Relaxed structures: Mg3Sb2

A uniaxial stress strained Mg3Sb2 along [11-20]. Positive strain is tensile. The atoms and the rest of the lattice relaxed, so that the only stress is the imposed one.

Mg3Sb2 (P-3m1), -0.5% uniaxial strain along [11-20], relaxed in PBEsol (VASP):
{"group": "C2/m", "cell": {"a": 7.91, "b": 4.533, "c": 7.187, "beta": 90.12}, "sites": [["Mg", "2a", 0, 0, 0], ["Mg", "4i", 0.1659, 0.5, 0.6323], ["Sb", "4i", 0.1661, 0.5, 0.2237]]}

Mg3Sb2 (P-3m1), -0.5% uniaxial strain along [11-20], relaxed in r2SCAN (VASP):
{"group": "C2/m", "cell": {"a": 7.931, "b": 4.544, "c": 7.249, "beta": 90.2}, "sites": [["Mg", "2a", 0, 0, 0], ["Mg", "4i", 0.1661, 0.5, 0.6332], ["Sb", "4i", 0.1657, 0.5, 0.2283]]}

Mg3Sb2 (P-3m1), -1% uniaxial strain along [11-20], relaxed in PBEsol (VASP):
{"group": "C2/m", "cell": {"a": 7.93, "b": 4.51, "c": 7.193, "beta": 90.22}, "sites": [["Mg", "2a", 0, 0, 0], ["Mg", "4i", 0.1651, 0.5, 0.6321], ["Sb", "4i", 0.1656, 0.5, 0.2237]]}

Mg3Sb2 (P-3m1), -1.5% uniaxial strain along [11-20], relaxed in PBEsol (VASP):
{"group": "C2/m", "cell": {"a": 7.95, "b": 4.487, "c": 7.198, "beta": 90.32}, "sites": [["Mg", "2a", 0, 0, 0], ["Mg", "4i", 0.1644, 0.5, 0.6318], ["Sb", "4i", 0.1651, 0.5, 0.2237]]}

Mg3Sb2 (P-3m1), -1.5% uniaxial strain along [11-20], relaxed in r2SCAN (VASP):
{"group": "C2/m", "cell": {"a": 7.974, "b": 4.498, "c": 7.259, "beta": 90.58}, "sites": [["Mg", "2a", 0, 0, 0], ["Mg", "4i", 0.1649, 0.5, 0.6328], ["Sb", "4i", 0.1639, 0.5, 0.2283]]}

Mg3Sb2 (P-3m1), -1.5% uniaxial strain along [11-20], other dimensions held, relaxed in PBEsol (VASP):
{"group": "C2/m", "cell": {"a": 7.89, "b": 4.487, "c": 7.182, "beta": 90.0}, "sites": [["Mg", "2a", 0, 0, 0], ["Mg", "4i", 0.1651, 0.5, 0.6315], ["Sb", "4i", 0.1661, 0.5, 0.2232]]}

Mg3Sb2 (P-3m1), -1.5% uniaxial strain along [11-20], other dimensions held, relaxed in r2SCAN (VASP):
{"group": "C2/m", "cell": {"a": 7.91, "b": 4.498, "c": 7.244, "beta": 90.0}, "sites": [["Mg", "2a", 0, 0, 0], ["Mg", "4i", 0.1653, 0.5, 0.6324], ["Sb", "4i", 0.1658, 0.5, 0.2277]]}
